Relaxed structures: MoRu6Co3

The amount of Ir in MoRu6Co3 was varied, by putting it in place of one Co atom (next to 9 Co and 3 Mo) in cells of 30 and 20 atoms. In each cell the atoms and the lattice relaxed.

Ir substituting for Co (next to 9 Co and 3 Mo) in MoRu6Co3 (P3m1), 11.1% Ir, spin-polarized, relaxed in PBEsol:
{"group": "P31m", "cell": {"a": 4.622, "c": 20.822}, "sites": [["Co", "2b", "1/3", "2/3", 0.8447], ["Co", "3c", 0, 0.3324, 0.1503], ["Co", "3c", 0, 0.3423, 0.7511], ["Ir", "1a", 0, 0, 0.8452], ["Mo", "3c", 0, 0.3374, 0.9476], ["Ru", "1a", 0, 0, 0.0518], ["Ru", "1a", 0, 0, 0.2466], ["Ru", "1a", 0, 0, 0.4506], ["Ru", "1a", 0, 0, 0.6551], ["Ru", "2b", "1/3", "2/3", 0.0532], ["Ru", "2b", "1/3", "2/3", 0.2465], ["Ru", "2b", "1/3", "2/3", 0.4507], ["Ru", "2b", "1/3", "2/3", 0.6546], ["Ru", "3c", 0, 0.333, 0.5536], ["Ru", "3c", 0, 0.3334, 0.3478]]}

Ir substituting for Co (next to 9 Co and 3 Mo) in MoRu6Co3 (P3m1), 11.1% Ir, spin-polarized, relaxed in r2SCAN (doubtful):
{"group": "P31m", "cell": {"a": 4.654, "c": 21.008}, "sites": [["Co", "2b", "1/3", "2/3", 0.8432], ["Co", "3c", 0, 0.3319, 0.151], ["Co", "3c", 0, 0.3422, 0.7509], ["Ir", "1a", 0, 0, 0.8459], ["Mo", "3c", 0, 0.3373, 0.9485], ["Ru", "1a", 0, 0, 0.0508], ["Ru", "1a", 0, 0, 0.2481], ["Ru", "1a", 0, 0, 0.4507], ["Ru", "1a", 0, 0, 0.6538], ["Ru", "2b", "1/3", "2/3", 0.0522], ["Ru", "2b", "1/3", "2/3", 0.2479], ["Ru", "2b", "1/3", "2/3", 0.4508], ["Ru", "2b", "1/3", "2/3", 0.6533], ["Ru", "3c", 0, 0.3332, 0.5531], ["Ru", "3c", 0, 0.3334, 0.3485]]}

Ir substituting for Co (next to 9 Co and 3 Mo) in MoRu6Co3 (P3m1), 16.7% Ir, spin-polarized, relaxed in PBEsol:
20
Lattice="2.6758 0 0 -1.3379 2.3173 0 0 0 41.6496" pbc="T T T"
Mo 0 1.545 0.99
Ir 1.338 0.772 3.208
Co 0 1.545 5.292
Ru 1.338 0.772 7.289
Ru 0 1.545 9.391
Ru 1.338 0.772 11.53
Ru 0 1.545 13.67
Ru 1.338 0.772 15.774
Co 0 1.545 17.774
Ru 1.338 0.772 19.805
Mo 0 1.545 21.984
Co 1.338 0.772 24.062
Co 0 1.545 25.938
Ru 1.338 0.772 27.941
Ru 0 1.545 30.043
Ru 1.338 0.772 32.181
Ru 0 1.545 34.321
Ru 1.338 0.772 36.426
Co 0 1.545 38.425
Ru 1.338 0.772 40.45

Ir substituting for Co (next to 9 Co and 3 Mo) in MoRu6Co3 (P3m1), 16.7% Ir, spin-polarized, relaxed in r2SCAN (doubtful):
20
Lattice="2.6932 0 0 -1.3466 2.3324 0 0 0 42.0328" pbc="T T T"
Mo 0 1.555 0.993
Ir 1.347 0.777 3.224
Co 0 1.555 5.338
Ru 1.347 0.777 7.37
Ru 0 1.555 9.476
Ru 1.347 0.777 11.621
Ru 0 1.555 13.766
Ru 1.347 0.777 15.873
Co 0 1.555 17.908
Ru 1.347 0.777 19.999
Mo 0 1.555 22.145
Co 1.347 0.777 24.334
Co 0 1.555 26.182
Ru 1.347 0.777 28.25
Ru 0 1.555 30.347
Ru 1.347 0.777 32.49
Ru 0 1.555 34.637
Ru 1.347 0.777 36.744
Co 0 1.555 38.776
Ru 1.347 0.777 40.855
